Relaxed structures: PuRhGa

In PuRhGa, every Ga atom was replaced by Al or In. Each began in the structure of PuRhGa, and the atoms and the lattice relaxed within its symmetry.

PuRhGa (P-62m), spin-polarized, not the ground state, relaxed in PBEsol (our DFT code):
{"group": "P-62m", "cell": {"a": 6.929, "c": 3.948}, "sites": [["Ga", "3g", 0, 0.7574, 0.5], ["Pu", "3f", 0, 0.4172, 0], ["Rh", "1a", 0, 0, 0], ["Rh", "2d", "1/3", "2/3", 0.5]]}

PuRhGa (P-62m), spin-polarized, not the ground state, relaxed in r2SCAN (VASP):
{"group": "P-62m", "cell": {"a": 7.14, "c": 3.901}, "sites": [["Ga", "3f", 0, 0.7574, 0], ["Pu", "3g", 0, 0.4179, 0.5], ["Rh", "1b", 0, 0, 0.5], ["Rh", "2c", "1/3", "2/3", 0]]}

PuRhGa (P-62m), spin-polarized, not the ground state, relaxed in HSE06 (our DFT code):
{"group": "P-62m", "cell": {"a": 7.225, "c": 3.899}, "sites": [["Ga", "3f", 0, 0.759, 0], ["Pu", "3g", 0, 0.4167, 0.5], ["Rh", "1b", 0, 0, 0.5], ["Rh", "2c", "1/3", "2/3", 0]]}

PuRhAl (P-62m), spin-polarized, not the ground state, relaxed in r2SCAN (VASP):
{"group": "P-62m", "cell": {"a": 6.99, "c": 4.067}, "sites": [["Al", "3f", 0, 0.7686, 0], ["Pu", "3g", 0, 0.4283, 0.5], ["Rh", "1b", 0, 0, 0.5], ["Rh", "2c", "1/3", "2/3", 0]]}

PuRhAl (P-62m), spin-polarized, not the ground state, relaxed in HSE06 (our DFT code) (doubtful: it relaxed to a cell whose proportions differ from the given one's by over 8%):
{"group": "P-62m", "cell": {"a": 7.201, "c": 3.943}, "sites": [["Al", "3f", 0, 0.7666, 0], ["Pu", "3g", 0, 0.4217, 0.5], ["Rh", "1b", 0, 0, 0.5], ["Rh", "2c", "1/3", "2/3", 0]]}

PuRhIn (P-62m), spin-polarized, not the ground state, relaxed in r2SCAN (VASP):
{"group": "P-62m", "cell": {"a": 7.505, "c": 3.982}, "sites": [["In", "3f", 0, 0.7494, 0], ["Pu", "3g", 0, 0.414, 0.5], ["Rh", "1b", 0, 0, 0.5], ["Rh", "2c", "1/3", "2/3", 0]]}

PuRhIn (P-62m), spin-polarized, not the ground state, relaxed in HSE06 (our DFT code):
{"group": "P-62m", "cell": {"a": 7.555, "c": 3.981}, "sites": [["In", "3f", 0, 0.751, 0], ["Pu", "3g", 0, 0.4135, 0.5], ["Rh", "1b", 0, 0, 0.5], ["Rh", "2c", "1/3", "2/3", 0]]}
